Triclinic C9H7P3 from first principles

This crystal was modelled from C9H7N3 (P-1) by replacing N by P.

We optimised the atoms and lattice with plane-wave r2SCAN+D3(BJ) in our DFT code, keeping the symmetry. For comparison we relaxed it with the hybrid HSE06+D3(BJ) (our DFT code).

Computing times, on virtual CPUs of a shared AMD EPYC server
Method | k-points | One run
r2SCAN+D3(BJ) (our DFT code) | 9×4×3 | 2.9 min on 2 CPUs
r2SCAN+D3(BJ) (VASP) | 9×4×3 | not given
r2SCAN (our DFT code) | 9×4×3 | 2 min on 2 CPUs
HSE06+D3(BJ) (our DFT code) | 9×4×3 | 2 min on 8 CPUs
HSE06+D3(BJ) (VASP) | 5×2×2 | not given
One run is the wall time to compute the 38-atom cell from scratch, at fixed geometry with those k-points, plus any analysis of its bands, orbitals and charges, which differs between methods.

An atom moved by 1.9 Å as the cell relaxed, so its bonds may not be those that it was built with. The formation energy's elemental references include diamond-cubic C and orthorhombic P. HSE06+D3(BJ) (our DFT code): In tests on layered crystals, this functional made a layer's own lattice about 1% too small, and put the layers about 3% too close.

Method | Band gap (eV) | Formation energy (eV/atom) | Volume per atom (Å³) | Harmonic-mean electron mass (m_e)
r2SCAN+D3(BJ) | 1.27 | 0.253 | 13.05 | 1.630
HSE06+D3(BJ) | 1.76 | 0.319 | 12.94 | 1.312

In r2SCAN+D3(BJ) the gap is indirect; the valence edge is mainly C p and P p; the conduction edge is mainly C p and P p.

In r2SCAN+D3(BJ) it is unstable against its elements.

The crystal is triclinic, P-1 (No. 2), with a = 3.997 Å, b = 9.286 Å, c = 13.616 Å, α = 96.6°, β = 91.9°, γ = 98.3°. Its sites are H 2i (0.536, 0.035, 0.8072), 2i (0.347, 0.133, 0.1613), 2i (0.721, 0.070, 0.1160), 2i (0.455, 0.082, 0.4280), 2i (0.549, 0.347, 0.5160), 2i (0.139, 0.464, 0.5865), 2i (0.126, 0.370, 0.1553); C 2i (0.558, 0.076, 0.1786), 2i (0.573, 0.176, 0.3953), 2i (0.623, 0.318, 0.4415), 2i (0.208, 0.578, 0.6151), 2i (0.119, 0.635, 0.7079), 2i (0.043, 0.437, 0.2174), 2i (0.097, 0.587, 0.2089), 2i (0.244, 0.636, 0.1238), 2i (0.014, 0.698, 0.2791); P 2i (0.808, 0.168, 0.2887), 2i (0.403, 0.690, 0.0293), 2i (0.065, 0.173, 0.6464).